Crystal record: Nb2MoWS6Se2 (P1)

Nb2MoWS6Se2 was built from NbMoS3Se (Cm; itself made from MoS2 by substitution) by replacing 50% of the Mo by W in an ordered pattern.

Method
The geometry is from r2SCAN+D3(BJ) (VASP, 450 eV cutoff). Single-point runs followed with r2SCAN-L (VASP). Values from rev-vdW-DF2 (VASP) follow a separate relaxation.

Computing times, on virtual CPUs of a shared Intel Xeon server
Method | k-points | One run
r2SCAN+D3(BJ) (VASP) | 5×6×6 | not given
r2SCAN+D3(BJ) (GPAW) | 5×6×6 | 11 min on 8 CPUs
rev-vdW-DF2 (VASP) | 5×6×6 | not given
r2SCAN-L (VASP) | 5×6×6 | not given
r2SCAN+rVV10 (VASP) | 5×6×6 | not given
HSE06+D3(BJ) (VASP) | 6×6×6 | not given
PBEsol+DMFT (w2dynamics) | 6×6×6 | not given
One run is the wall time to compute the 12-atom cell from scratch, at fixed geometry with those k-points, plus any analysis of its bands, orbitals and charges, which differs between methods. HSE06+D3(BJ) (VASP) takes its exact exchange from every second k-point along each axis. DMFT's k-points and times are for primitive cells, which can have fewer atoms, and one run covers its bands and all the iterations of its loop.

The formation energy's elemental references include the S8 molecule. r2SCAN-L is an orbital-free form of r2SCAN, which takes the density's Laplacian in place of the kinetic energy density. The density of states is a broadened average over interpolated bands, and can be 20% or more from the value at the Fermi level itself.

Structure
data_Nb2MoWS6Se2
_symmetry_space_group_name_H-M 'P1'
_symmetry_Int_Tables_number 1
_cell_length_a 6.409
_cell_length_b 6.582
_cell_length_c 6.585
_cell_angle_alpha 60.02
_cell_angle_beta 75.36
_cell_angle_gamma 75.06
loop_
_atom_site_label
_atom_site_fract_x
_atom_site_fract_y
_atom_site_fract_z
S1 0.2632 0.7907 0.2865
S2 0.2574 0.2911 0.2886
S3 0.747 0.8784 0.3703
S4 0.7535 0.3769 0.3698
S5 0.2457 0.792 0.7983
S6 0.2457 0.2864 0.7983
Se1 0.7306 0.3758 0.8806
Se2 0.7308 0.8789 0.8805
Nb1 0.0054 0.5079 0.4894
Nb2 0.0053 0 0.4894
W1 0.0035 0.9935 0.0115
Mo1 0.0039 0.4965 0.0047

Properties
Method | Formation energy (eV/atom) | Volume per atom (Å³) | Density of states within 0.4 eV of E_F (states/eV per atom)
r2SCAN+D3(BJ) | −1.067 | 19.16 | 0.41
rev-vdW-DF2 | −1.019 | 19.05 | 0.51
r2SCAN-L | n/a | n/a | 0.46

It has no band gap in r2SCAN+D3(BJ). The tight-binding model GFN1-xTB disagrees on the volume per atom, giving 16.81 Å³. Dynamical mean-field theory (PBEsol+DMFT in w2dynamics; U = 3.2 eV and J = 0.53 eV on Mo d; U = 3 eV and J = 0.48 eV on Nb d; a static U of 3 eV on S p and 3 eV on Se p) describes the paramagnet at 600 K. Such results depend on U and J, and some true Mott insulators stay metals. The paramagnet is a Fermi liquid. It has a mass enhancement of 1.1 and no large unscreened d moment.